Relaxed structures: Ta4NiCo

A uniaxial stress strained Ta4NiCo along [001]. Positive strain is tensile. The atoms and the rest of the lattice relaxed, so that the only stress is the imposed one.

Ta4NiCo (I422), relaxed in r2SCAN (our DFT code):
{"group": "I422", "cell": {"a": 6.134, "c": 4.902}, "sites": [["Co", "2b", 0, 0, 0.5], ["Ni", "2a", 0, 0, 0], ["Ta", "8j", 0.1602, 0.3398, 0.75]]}

Ta4NiCo (I422), relaxed in BEEF-vdW (VASP):
{"group": "I422", "cell": {"a": 6.186, "c": 4.928}, "sites": [["Co", "2b", 0, 0, 0.5], ["Ni", "2a", 0, 0, 0], ["Ta", "8j", 0.1597, 0.3403, 0.75]]}

Ta4NiCo (I422), relaxed in LDA (VASP):
{"group": "I422", "cell": {"a": 6.068, "c": 4.83}, "sites": [["Co", "2b", 0, 0, 0.5], ["Ni", "2a", 0, 0, 0], ["Ta", "8j", 0.1597, 0.3403, 0.75]]}

Ta4NiCo (I422), +0.5% uniaxial strain along [001], relaxed in r2SCAN (our DFT code):
{"group": "I422", "cell": {"a": 6.126, "c": 4.927}, "sites": [["Co", "2b", 0, 0, 0.5], ["Ni", "2a", 0, 0, 0], ["Ta", "8j", 0.1603, 0.3397, 0.75]]}

Ta4NiCo (I422), +0.5% uniaxial strain along [001], relaxed in PBEsol (our DFT code):
{"group": "I422", "cell": {"a": 6.101, "c": 4.889}, "sites": [["Co", "2b", 0, 0, 0.5], ["Ni", "2a", 0, 0, 0], ["Ta", "8j", 0.1599, 0.3401, 0.75]]}

Ta4NiCo (I422), +0.5% uniaxial strain along [001], relaxed in BEEF-vdW (VASP):
{"group": "I422", "cell": {"a": 6.177, "c": 4.952}, "sites": [["Co", "2b", 0, 0, 0.5], ["Ni", "2a", 0, 0, 0], ["Ta", "8j", 0.1597, 0.3403, 0.75]]}

Ta4NiCo (I422), +0.5% uniaxial strain along [001], relaxed in LDA (VASP):
{"group": "I422", "cell": {"a": 6.059, "c": 4.854}, "sites": [["Co", "2b", 0, 0, 0.5], ["Ni", "2a", 0, 0, 0], ["Ta", "8j", 0.1597, 0.3403, 0.75]]}

Ta4NiCo (I422), +0.5% uniaxial strain along [001], relaxed in HSE06 (our DFT code):
{"group": "I422", "cell": {"a": 6.106, "c": 4.949}, "sites": [["Co", "2b", 0, 0, 0.5], ["Ni", "2a", 0, 0, 0], ["Ta", "8j", 0.1606, 0.3394, 0.75]]}

Ta4NiCo (I422), +1% uniaxial strain along [001], relaxed in r2SCAN (our DFT code):
{"group": "I422", "cell": {"a": 6.118, "c": 4.952}, "sites": [["Co", "2b", 0, 0, 0.5], ["Ni", "2a", 0, 0, 0], ["Ta", "8j", 0.1604, 0.3396, 0.75]]}

Ta4NiCo (I422), +1% uniaxial strain along [001], relaxed in PBEsol (our DFT code):
{"group": "I422", "cell": {"a": 6.093, "c": 4.914}, "sites": [["Co", "2b", 0, 0, 0.5], ["Ni", "2a", 0, 0, 0], ["Ta", "8j", 0.16, 0.34, 0.75]]}

Ta4NiCo (I422), +1% uniaxial strain along [001], relaxed in BEEF-vdW (VASP):
{"group": "I422", "cell": {"a": 6.169, "c": 4.977}, "sites": [["Co", "2b", 0, 0, 0.5], ["Ni", "2a", 0, 0, 0], ["Ta", "8j", 0.1598, 0.3402, 0.75]]}

Ta4NiCo (I422), +1% uniaxial strain along [001], relaxed in LDA (VASP):
{"group": "I422", "cell": {"a": 6.051, "c": 4.878}, "sites": [["Co", "2b", 0, 0, 0.5], ["Ni", "2a", 0, 0, 0], ["Ta", "8j", 0.1598, 0.3402, 0.75]]}

Ta4NiCo (I422), +1% uniaxial strain along [001], relaxed in HSE06 (our DFT code):
{"group": "I422", "cell": {"a": 6.099, "c": 4.973}, "sites": [["Co", "2b", 0, 0, 0.5], ["Ni", "2a", 0, 0, 0], ["Ta", "8j", 0.1607, 0.3393, 0.75]]}

Ta4NiCo (I422), +1.5% uniaxial strain along [001], relaxed in r2SCAN (our DFT code):
{"group": "I422", "cell": {"a": 6.111, "c": 4.976}, "sites": [["Co", "2b", 0, 0, 0.5], ["Ni", "2a", 0, 0, 0], ["Ta", "8j", 0.1604, 0.3396, 0.75]]}

Ta4NiCo (I422), +1.5% uniaxial strain along [001], relaxed in PBEsol (our DFT code):
{"group": "I422", "cell": {"a": 6.086, "c": 4.938}, "sites": [["Co", "2b", 0, 0, 0.5], ["Ni", "2a", 0, 0, 0], ["Ta", "8j", 0.1601, 0.3399, 0.75]]}

Ta4NiCo (I422), +1.5% uniaxial strain along [001], relaxed in BEEF-vdW (VASP):
{"group": "I422", "cell": {"a": 6.162, "c": 5.002}, "sites": [["Co", "2b", 0, 0, 0.5], ["Ni", "2a", 0, 0, 0], ["Ta", "8j", 0.1599, 0.3401, 0.75]]}

Ta4NiCo (I422), +1.5% uniaxial strain along [001], relaxed in LDA (VASP):
{"group": "I422", "cell": {"a": 6.043, "c": 4.902}, "sites": [["Co", "2b", 0, 0, 0.5], ["Ni", "2a", 0, 0, 0], ["Ta", "8j", 0.1598, 0.3402, 0.75]]}

Ta4NiCo (I422), +1.5% uniaxial strain along [001], relaxed in HSE06 (our DFT code):
{"group": "I422", "cell": {"a": 6.092, "c": 4.998}, "sites": [["Co", "2b", 0, 0, 0.5], ["Ni", "2a", 0, 0, 0], ["Ta", "8j", 0.1608, 0.3392, 0.75]]}

Ta4NiCo (I422), +1.5% uniaxial strain along [001], other dimensions held, relaxed in r2SCAN (our DFT code):
{"group": "I422", "cell": {"a": 6.133, "c": 4.976}, "sites": [["Co", "2b", 0, 0, 0.5], ["Ni", "2a", 0, 0, 0], ["Ta", "8j", 0.1605, 0.3395, 0.75]]}

Ta4NiCo (I422), +1.5% uniaxial strain along [001], other dimensions held, relaxed in PBEsol (our DFT code):
{"group": "I422", "cell": {"a": 6.109, "c": 4.938}, "sites": [["Co", "2b", 0, 0, 0.5], ["Ni", "2a", 0, 0, 0], ["Ta", "8j", 0.1601, 0.3399, 0.75]]}

Ta4NiCo (I422), +1.5% uniaxial strain along [001], other dimensions held, relaxed in BEEF-vdW (VASP):
{"group": "I422", "cell": {"a": 6.186, "c": 5.002}, "sites": [["Co", "2b", 0, 0, 0.5], ["Ni", "2a", 0, 0, 0], ["Ta", "8j", 0.1599, 0.3401, 0.75]]}

Ta4NiCo (I422), +1.5% uniaxial strain along [001], other dimensions held, relaxed in LDA (VASP):
{"group": "I422", "cell": {"a": 6.068, "c": 4.902}, "sites": [["Co", "2b", 0, 0, 0.5], ["Ni", "2a", 0, 0, 0], ["Ta", "8j", 0.1599, 0.3401, 0.75]]}

Ta4NiCo (I422), +1.5% uniaxial strain along [001], other dimensions held, relaxed in HSE06 (our DFT code):
{"group": "I422", "cell": {"a": 6.113, "c": 4.998}, "sites": [["Co", "2b", 0, 0, 0.5], ["Ni", "2a", 0, 0, 0], ["Ta", "8j", 0.1608, 0.3392, 0.75]]}
